Relaxed structures: TiSnPtS6

Sheets with different numbers of (0001) layers were taken from layered TiSnPtS6, stacked as in the bulk. Each sheet stands free in vacuum, and its atoms and in-plane lattice relaxed.

TiSnPtS6 (R3), relaxed in rVV10 (our DFT code):
{"group": "R3", "cell": {"a": 6.243, "c": 17.094}, "sites": [["Pt", "3a", 0, 0, 0.3328], ["S", "9b", 0.0152, 0.672, 0.0815], ["S", "9b", 0.0286, 0.3342, 0.918], ["Sn", "3a", 0, 0, 0.6559], ["Ti", "3a", 0, 0, 0.0128]]}

A sheet of TiSnPtS6 (R3), 1 layer, relaxed in r2SCAN+D3(BJ) (our DFT code):
9
Lattice="6.1148 0 0 -3.0574 5.2956 0 0 0 15.7954" pbc="T T F"
S -0.951 1.823 6.516
S 1.954 3.561 6.516
S -1.003 5.208 6.516
Ti 0 0 7.769
Pt 0 3.53 7.908
Sn 3.057 1.765 8.01
S 0.879 1.792 9.294
S -1.945 3.638 9.294
S 1.066 5.161 9.294

A sheet of TiSnPtS6 (R3), 1 layer, relaxed in rVV10 (our DFT code):
9
Lattice="6.2149 0 0 -3.1074 5.3822 0 0 0 15.7954" pbc="T T F"
S -0.979 1.852 6.501
S 1.993 3.609 6.501
S -1.015 5.304 6.501
Ti 0 0 7.661
Pt 0 3.588 7.912
Sn 3.107 1.794 8.106
S 0.853 1.798 9.312
S -1.977 3.744 9.312
S 1.124 5.222 9.312

A sheet of TiSnPtS6 (R3), 1 layer, relaxed in HSE06+D3 (VASP) (doubtful):
9
Lattice="6.0897 0 0 -3.0448 5.2738 0 0 0 15.7954" pbc="T T F"
S -0.915 1.803 6.521
S 1.941 3.58 6.521
S -1.026 5.165 6.521
Ti 0 0 7.885
Sn 3.045 1.758 7.915
Pt 0 3.516 7.903
S 0.906 1.799 9.284
S -1.94 3.59 9.284
S 1.034 5.159 9.284

A sheet of TiSnPtS6 (R3), 1 layer, relaxed in LDA (SIESTA):
9
Lattice="6.0406 0 0 -3.0203 5.2313 0 0 0 15.7954" pbc="T T F"
S -0.97 1.815 6.508
S 1.934 3.484 6.508
S -0.964 5.164 6.508
Ti 0 0 7.638
Pt 0 3.488 7.912
Sn 3.02 1.744 8.128
S 0.795 1.734 9.305
S -1.917 3.676 9.305
S 1.121 5.053 9.305

A sheet of TiSnPtS6 (R3), 2 layers, relaxed in r2SCAN+D3(BJ) (our DFT code):
18
Lattice="6.1182 0 0 -3.0591 5.2985 0 0 0 21.4919" pbc="T T F"
S -0.874 1.794 6.471
S 1.942 3.644 6.471
S -1.068 5.159 6.471
Sn 3.059 1.766 7.736
Pt 0 3.532 7.858
Ti 0 0 8.008
S 0.959 1.821 9.242
S -1.961 3.557 9.242
S 1.002 5.218 9.242
S 1.96 0.033 12.258
S 5.11 1.681 12.258
S 2.108 3.585 12.258
Ti 3.059 1.766 13.5
Pt 0 0 13.643
Sn 0 3.532 13.754
S 4.175 0.107 15.029
S 1.064 1.63 15.029
S 3.938 3.562 15.029

A sheet of TiSnPtS6 (R3), 2 layers, relaxed in rVV10 (our DFT code):
18
Lattice="6.227 0 0 -3.1135 5.3927 0 0 0 21.4919" pbc="T T F"
S -0.859 1.808 6.471
S 1.977 3.745 6.471
S -1.118 5.233 6.471
Sn 3.113 1.798 7.685
Pt 0 3.595 7.876
Ti 0 0 8.1
S 0.977 1.848 9.279
S -2.001 3.622 9.279
S 1.024 5.314 9.279
S 1.986 0.159 12.216
S 5.096 1.64 12.216
S 2.258 3.593 12.216
Sn 0 3.595 13.417
Pt 0 0 13.607
Ti 3.113 1.798 13.866
S 4.232 0.02 15.018
S 1.015 1.717 15.018
S 4.093 3.655 15.018

A sheet of TiSnPtS6 (R3), 2 layers, relaxed in HSE06+D3 (VASP):
18
Lattice="6.0904 0 0 -3.0452 5.2744 0 0 0 21.4919" pbc="T T F"
S -0.894 1.796 6.392
S 1.937 3.603 6.392
S -1.043 5.15 6.392
Sn 3.045 1.758 7.724
Ti 0 0 7.828
Pt 0 3.516 7.773
S 0.929 1.806 9.15
S -1.946 3.567 9.15
S 1.017 5.176 9.15
S 1.946 0.055 12.35
S 5.07 1.658 12.35
S 2.12 3.562 12.35
Pt 0 0 13.727
Ti 3.045 1.758 13.675
Sn 0 3.516 13.772
S 4.154 0.084 15.108
S 1.041 1.635 15.108
S 3.941 3.555 15.108

A sheet of TiSnPtS6 (R3), 2 layers, relaxed in LDA (SIESTA):
18
Lattice="6.0571 0 0 -3.0286 5.2456 0 0 0 21.4919" pbc="T T F"
S -0.803 1.754 6.607
S 1.911 3.673 6.607
S -1.108 5.064 6.607
Sn 3.029 1.749 7.788
Pt 0 3.497 8.013
Ti 0 0 8.24
S 0.967 1.805 9.401
S -1.949 3.505 9.401
S 0.982 5.18 9.401
S 1.945 0.019 12.1
S 5.068 1.675 12.1
S 2.072 3.552 12.1
Ti 3.029 1.749 13.264
Pt 0 0 13.491
Sn 0 3.497 13.701
S 4.144 0.17 14.893
S 1.104 1.571 14.893
S 3.838 3.504 14.893

A sheet of TiSnPtS6 (R3), 3 layers, relaxed in r2SCAN+D3(BJ) (our DFT code):
27
Lattice="6.1203 0 0 -3.0601 5.3003 0 0 0 27.1883" pbc="T T F"
S -0.871 1.791 6.428
S 1.945 3.65 6.428
S -1.073 5.16 6.428
Sn 3.06 1.767 7.685
Pt 0 3.534 7.814
Ti 0 0 7.973
S 0.962 1.825 9.199
S -1.961 3.554 9.199
S 0.999 5.221 9.199
S 1.948 0.11 12.219
S 5.051 1.632 12.219
S 2.181 3.558 12.219
Sn 0 3.534 13.501
Pt 0 0 13.603
Ti 3.06 1.767 13.726
S 4.159 0.03 14.986
S 1.006 1.684 14.986
S 4.015 3.587 14.986
S 2.114 0.049 17.989
S 5.021 1.806 17.989
S 2.046 3.445 17.989
Ti 0 3.534 19.252
Pt 3.06 1.767 19.375
Sn 0 0 19.47
S 3.945 0.034 20.764
S 1.117 1.867 20.764
S 4.119 3.399 20.764

A sheet of TiSnPtS6 (R3), 3 layers, relaxed in rVV10 (our DFT code):
27
Lattice="6.2318 0 0 -3.1159 5.3969 0 0 0 27.1883" pbc="T T F"
S -0.86 1.81 6.465
S 1.978 3.747 6.465
S -1.118 5.236 6.465
Sn 3.116 1.799 7.678
Pt 0 3.598 7.869
Ti 0 0 8.093
S 0.978 1.85 9.27
S -2.003 3.625 9.27
S 1.025 5.319 9.27
S 1.985 0.152 12.194
S 5.108 1.643 12.194
S 2.255 3.602 12.194
Sn 0 3.598 13.408
Pt 0 0 13.59
Ti 3.116 1.799 13.818
S 4.231 0.027 14.996
S 1.023 1.719 14.996
S 4.093 3.651 14.996
S -1.129 1.958 17.92
S 1.984 3.44 17.92
S -0.856 5.395 17.92
Sn 0 0 19.121
Pt 3.116 1.799 19.31
Ti 0 3.598 19.57
S 4.096 0.06 20.72
S 1.12 1.82 20.72
S 4.132 3.517 20.72

A sheet of TiSnPtS6 (R3), 3 layers, relaxed in HSE06+D3 (VASP):
27
Lattice="6.0913 0 0 -3.0456 5.2752 0 0 0 27.1883" pbc="T T F"
S -0.896 1.797 6.264
S 1.937 3.601 6.264
S -1.042 5.152 6.264
Sn 3.046 1.758 7.601
Pt 0 3.517 7.645
Ti 0 0 7.695
S 0.927 1.805 9.021
S -1.945 3.57 9.021
S 1.019 5.175 9.021
S 1.941 0.083 12.222
S 5.049 1.639 12.222
S 2.147 3.553 12.222
Pt 0 0 13.598
Ti 3.046 1.758 13.637
Sn 0 3.517 13.564
S 4.147 0.054 14.975
S 1.019 1.656 14.975
S 3.971 3.565 14.975
S 2.125 0.044 18.176
S 4.991 1.818 18.176
S 2.021 3.413 18.176
Ti 0 3.517 19.513
Sn 0 0 19.585
Pt 3.046 1.758 19.551
S 3.946 0.041 20.932
S 1.108 1.837 20.932
S 4.083 3.397 20.932

A sheet of TiSnPtS6 (R3), 3 layers, relaxed in LDA (SIESTA):
27
Lattice="6.0648 0 0 -3.0324 5.2523 0 0 0 27.1883" pbc="T T F"
S -0.809 1.755 6.711
S 1.918 3.674 6.711
S -1.108 5.076 6.711
Sn 3.032 1.751 7.902
Pt 0 3.502 8.11
Ti 0 0 8.332
S 0.961 1.81 9.501
S -1.945 3.514 9.501
S 0.984 5.18 9.501
S 1.923 0.168 12.202
S 4.958 1.581 12.202
S 2.217 3.503 12.202
Sn 0 3.502 13.408
Pt 0 0 13.598
Ti 3.032 1.751 13.816
S 4.118 0.017 14.993
S 0.988 1.677 14.993
S 3.991 3.558 14.993
S 2.077 0.055 17.695
S 4.979 1.771 17.695
S 2.041 3.426 17.695
Ti 0 3.502 18.86
Pt 3.032 1.751 19.084
Sn 0 0 19.289
S 3.843 0.007 20.483
S 1.117 1.92 20.483
S 4.137 3.325 20.483

A sheet of TiSnPtS6 (R3), 4 layers, relaxed in r2SCAN+D3(BJ) (our DFT code):
36
Lattice="6.1206 0 0 -3.0603 5.3006 0 0 0 32.8848" pbc="T T F"
S -0.876 1.794 6.398
S 1.945 3.645 6.398
S -1.069 5.162 6.398
Sn 3.06 1.767 7.665
Pt 0 3.534 7.783
Ti 0 0 7.932
S 0.958 1.823 9.168
S -1.96 3.56 9.168
S 1.002 5.218 9.168
S 1.949 0.109 12.179
S 5.052 1.633 12.179
S 2.18 3.559 12.179
Sn 0 3.534 13.458
Pt 0 0 13.561
Ti 3.06 1.767 13.689
S 4.162 0.029 14.946
S 1.004 1.682 14.946
S 4.014 3.59 14.946
S 2.181 0.026 17.948
S 5.008 1.875 17.948
S 1.993 3.399 17.948
Sn 0 0 19.227
Pt 3.06 1.767 19.331
Ti 0 3.534 19.455
S 4.015 0.055 20.714
S 1.1 1.796 20.714
S 4.066 3.45 20.714
S -0.95 1.819 23.72
S 1.96 3.568 23.72
S -1.01 5.214 23.72
Ti 0 0 24.967
Pt 0 3.534 25.104
Sn 3.06 1.767 25.212
S 0.881 1.797 26.49
S -1.944 3.639 26.49
S 1.063 5.165 26.49

A sheet of TiSnPtS6 (R3), 4 layers, relaxed in rVV10 (our DFT code):
36
Lattice="6.2351 0 0 -3.1176 5.3998 0 0 0 32.8848" pbc="T T F"
S -0.86 1.811 6.472
S 1.979 3.749 6.472
S -1.119 5.239 6.472
Sn 3.118 1.8 7.683
Pt 0 3.6 7.875
Ti 0 0 8.099
S 0.978 1.851 9.275
S -2.003 3.628 9.275
S 1.026 5.321 9.275
S 1.986 0.151 12.192
S 5.111 1.644 12.192
S 2.256 3.604 12.192
Sn 0 3.6 13.404
Pt 0 0 13.587
Ti 3.118 1.8 13.814
S 4.234 0.027 14.991
S 1.024 1.72 14.991
S 4.095 3.653 14.991
S 2.256 0.004 17.895
S 5.104 1.952 17.895
S 1.993 3.444 17.895
Sn 0 0 19.107
Pt 3.118 1.8 19.29
Ti 0 3.6 19.519
S 4.095 0.053 20.695
S 1.116 1.827 20.695
S 4.142 3.52 20.695
S -0.857 1.799 23.612
S 1.989 3.758 23.612
S -1.131 5.243 23.612
Sn 3.118 1.8 24.814
Pt 0 3.6 25
Ti 0 0 25.257
S 0.979 1.86 26.409
S -1.996 3.622 26.409
S 1.017 5.318 26.409

A sheet of TiSnPtS6 (R3), 4 layers, relaxed in HSE06+D3 (VASP):
36
Lattice="6.0924 0 0 -3.0462 5.2762 0 0 0 32.8848" pbc="T T F"
S -0.898 1.798 6.161
S 1.938 3.599 6.161
S -1.04 5.155 6.161
Sn 3.046 1.759 7.505
Pt 0 3.517 7.542
Ti 0 0 7.583
S 0.925 1.805 8.918
S -1.945 3.573 8.918
S 1.021 5.175 8.918
S 1.942 0.081 12.118
S 5.052 1.641 12.118
S 2.145 3.554 12.118
Pt 0 0 13.493
Ti 3.046 1.759 13.523
Sn 0 3.517 13.468
S 4.149 0.057 14.87
S 1.021 1.655 14.87
S 3.969 3.565 14.87
S 2.141 0.038 18.03
S 4.989 1.835 18.03
S 2.009 3.403 18.03
Sn 0 0 19.391
Pt 3.046 1.759 19.406
Ti 0 3.517 19.422
S 3.965 0.046 20.782
S 1.104 1.819 20.782
S 4.07 3.411 20.782
S -0.917 1.801 23.968
S 1.945 3.581 23.968
S -1.028 5.17 23.968
Ti 0 0 25.318
Pt 0 3.517 25.343
Sn 3.046 1.759 25.366
S 0.904 1.801 26.724
S -1.938 3.592 26.724
S 1.034 5.159 26.724

A sheet of TiSnPtS6 (R3), 4 layers, relaxed in LDA (SIESTA):
36
Lattice="6.0698 0 0 -3.0349 5.2566 0 0 0 32.8848" pbc="T T F"
S -0.811 1.759 6.835
S 1.917 3.675 6.835
S -1.106 5.08 6.835
Sn 3.035 1.752 8.029
Pt 0 3.504 8.235
Ti 0 0 8.452
S 0.96 1.811 9.624
S -1.947 3.52 9.624
S 0.987 5.183 9.624
S 1.928 0.162 12.313
S 4.965 1.589 12.313
S 2.211 3.506 12.313
Sn 0 3.504 13.536
Pt 0 0 13.704
Ti 3.035 1.752 13.909
S 4.128 0.024 15.103
S 0.991 1.669 15.103
S 3.985 3.563 15.103
S 2.219 0.001 17.786
S 4.959 1.922 17.786
S 1.926 3.334 17.786
Sn 0 0 18.989
Pt 3.035 1.752 19.18
Ti 0 3.504 19.401
S 3.994 0.058 20.574
S 1.088 1.769 20.574
S 4.023 3.43 20.574
S -0.956 1.807 23.271
S 1.948 3.526 23.271
S -0.992 5.181 23.271
Ti 0 0 24.434
Pt 0 3.504 24.658
Sn 3.035 1.752 24.865
S 0.812 1.76 26.056
S -1.916 3.673 26.056
S 1.105 5.08 26.056
